Relaxed structures: Ge3N4

In Ge3N4, a fraction x of the Ge atoms was replaced by Hf. Every composition used one cell of 14 atoms with 6 of these sites, and the atoms and the lattice relaxed.

HfGe2N4 (Fd-3m), relaxed in r2SCAN (VASP):
{"group": "Fd-3m", "origin": 2, "cell": {"a": 8.527}, "sites": [["Ge", "16d", 0, 0, 0.5], ["Hf", "8a", 0.125, 0.125, 0.125], ["N", "32e", 0.0128, 0.0128, 0.7372]]}

HfGe2N4 (Fd-3m), relaxed in PBE (GPAW):
{"group": "Fd-3m", "origin": 2, "cell": {"a": 8.616}, "sites": [["Ge", "16d", 0, 0, 0.5], ["Hf", "8a", 0.125, 0.125, 0.125], ["N", "32e", 0.0128, 0.0128, 0.7372]]}

Hf2GeN4 (Imma), unstable to distortion according to a learned potential, relaxed in PBE (GPAW):
{"group": "Imma", "cell": {"a": 6.101, "b": 6.387, "c": 9.027}, "sites": [["Ge", "4d", 0.25, 0.25, 0.75], ["Hf", "4b", 0, 0, 0.5], ["Hf", "4e", 0, 0.25, 0.1286], ["N", "8h", 0, 0.0338, 0.7447], ["N", "8i", 0.2399, 0.25, 0.5092]]}

Hf5GeN8 (R-3m), relaxed in r2SCAN (VASP):
{"group": "R-3m", "cell": {"a": 6.37, "c": 15.125}, "sites": [["Ge", "3b", 0, 0, 0.5], ["Hf", "6c", 0, 0, 0.1252], ["Hf", "9e", 0, 0.5, 0], ["N", "6c", 0, 0, 0.2577], ["N", "18h", 0.0277, 0.5138, 0.2492]]}

Hf5GeN8 (R-3m), relaxed in PBE (GPAW):
{"group": "R-3m", "cell": {"a": 6.431, "c": 15.276}, "sites": [["Ge", "3b", 0, 0, 0.5], ["Hf", "6c", 0, 0, 0.125], ["Hf", "9e", 0, 0.5, 0], ["N", "6c", 0, 0, 0.2575], ["N", "18h", 0.0275, 0.5138, 0.2494]]}
